Relaxed structures: Ta2Ni

Superlattices of Ta2Ni and Ta2Co were built with (110) interfaces. Each has n planes of Ni and then n of Co, and n was varied. Each stands free: its atoms and lattice relaxed, so the two kinds of layer share one in-plane lattice. The two pure crystals are given unstrained, in the same structure.

Ta2Ni (I4/mcm), relaxed in SCAN+rVV10 (VASP):
{"group": "I4/mcm", "cell": {"a": 6.143, "c": 4.796}, "sites": [["Ni", "4a", 0, 0, 0.25], ["Ta", "8h", 0.1588, 0.3412, 0.5]]}

Ta2Ni (I4/mcm), relaxed in LAK (VASP):
{"group": "I4/mcm", "cell": {"a": 6.276, "c": 4.916}, "sites": [["Ni", "4a", 0, 0, 0.25], ["Ta", "8h", 0.1593, 0.3407, 0.5]]}

Ta4CoNi (Cmme), 1 + 1 superlattice, relaxed in PBEsol (VASP):
{"group": "Cmme", "cell": {"a": 4.863, "b": 8.652, "c": 8.632}, "sites": [["Co", "4a", 0.25, 0, 0], ["Ni", "4b", 0.25, 0, 0.5], ["Ta", "4g", 0, 0.25, 0.591], ["Ta", "4g", 0, 0.25, 0.9107], ["Ta", "8m", 0, 0.0904, 0.2466]]}

Ta4CoNi (Cmme), 1 + 1 superlattice, relaxed in SCAN+rVV10 (VASP):
{"group": "Cmme", "cell": {"a": 4.867, "b": 8.621, "c": 8.593}, "sites": [["Co", "4a", 0.25, 0, 0], ["Ni", "4b", 0.25, 0, 0.5], ["Ta", "4g", 0, 0.25, 0.5908], ["Ta", "4g", 0, 0.25, 0.9107], ["Ta", "8m", 0, 0.0902, 0.2462]]}

Ta4CoNi (Cmme), 1 + 1 superlattice, relaxed in LAK (VASP):
{"group": "Cmme", "cell": {"a": 4.981, "b": 8.824, "c": 8.774}, "sites": [["Co", "4a", 0.25, 0, 0], ["Ni", "4b", 0.25, 0, 0.5], ["Ta", "4g", 0, 0.25, 0.5899], ["Ta", "4g", 0, 0.25, 0.9119], ["Ta", "8m", 0, 0.0895, 0.2454]]}

Ta4CoNi (Cmmm), 2 + 2 superlattice, relaxed in PBEsol (VASP):
{"group": "Cmmm", "cell": {"a": 4.862, "b": 8.651, "c": 17.269}, "sites": [["Co", "8m", 0.25, 0.25, 0.1241], ["Ni", "8m", 0.25, 0.25, 0.374], ["Ta", "4i", 0, 0.3398, 0], ["Ta", "4j", 0, 0.3412, 0.5], ["Ta", "4k", 0, 0, 0.0799], ["Ta", "4k", 0, 0, 0.4201], ["Ta", "4l", 0, 0.5, 0.1683], ["Ta", "4l", 0, 0.5, 0.3281], ["Ta", "8n", 0, 0.1599, 0.2474]]}

Ta2Co (I4/mcm), relaxed in SCAN+rVV10 (VASP):
{"group": "I4/mcm", "cell": {"a": 6.026, "c": 4.938}, "sites": [["Co", "4a", 0, 0, 0.25], ["Ta", "8h", 0.1612, 0.3388, 0]]}

Ta2Co (I4/mcm), relaxed in LAK (VASP):
{"group": "I4/mcm", "cell": {"a": 6.163, "c": 5.05}, "sites": [["Co", "4a", 0, 0, 0.25], ["Ta", "8h", 0.1621, 0.3379, 0]]}
